Relaxed structures: CsCdCl3

Superlattices of CsCdCl3 and CsCdBr3 were built with (111) interfaces. Each has n planes of Cl and then n of Br, and n was varied. Each stands free: its atoms and lattice relaxed, so the two kinds of layer share one in-plane lattice. The two pure crystals are given unstrained, in the same structure.

Cs2Cd2Br3Cl3 (R-3m), 1 + 1 superlattice, relaxed in PBEsol (VASP):
{"group": "R-3m", "cell": {"a": 7.566, "c": 18.522}, "sites": [["Br", "9e", 0, 0.5, 0], ["Cd", "6c", 0, 0, 0.2441], ["Cl", "9d", 0, 0.5, 0.5], ["Cs", "3a", 0, 0, 0], ["Cs", "3b", 0, 0, 0.5]]}

Cs2Cd2Br3Cl3 (R-3m), 2 + 2 superlattice, relaxed in r2SCAN (VASP):
{"group": "R-3m", "cell": {"a": 7.646, "c": 37.41}, "sites": [["Br", "18h", 0.0019, 0.501, 0.8768], ["Cd", "3a", 0, 0, 0], ["Cd", "3b", 0, 0, 0.5], ["Cd", "6c", 0, 0, 0.2552], ["Cl", "18h", 0.0013, 0.5007, 0.627], ["Cs", "6c", 0, 0, 0.1231], ["Cs", "6c", 0, 0, 0.3733]]}

Cs2Cd2Br3Cl3 (R-3m), 2 + 2 superlattice, relaxed in PBEsol (VASP):
{"group": "R-3m", "cell": {"a": 7.568, "c": 37.026}, "sites": [["Br", "18h", 0.0023, 0.5012, 0.3768], ["Cd", "3a", 0, 0, 0], ["Cd", "3b", 0, 0, 0.5], ["Cd", "6c", 0, 0, 0.2446], ["Cl", "18h", 0.0015, 0.5008, 0.127], ["Cs", "6c", 0, 0, 0.1265], ["Cs", "6c", 0, 0, 0.3766]]}
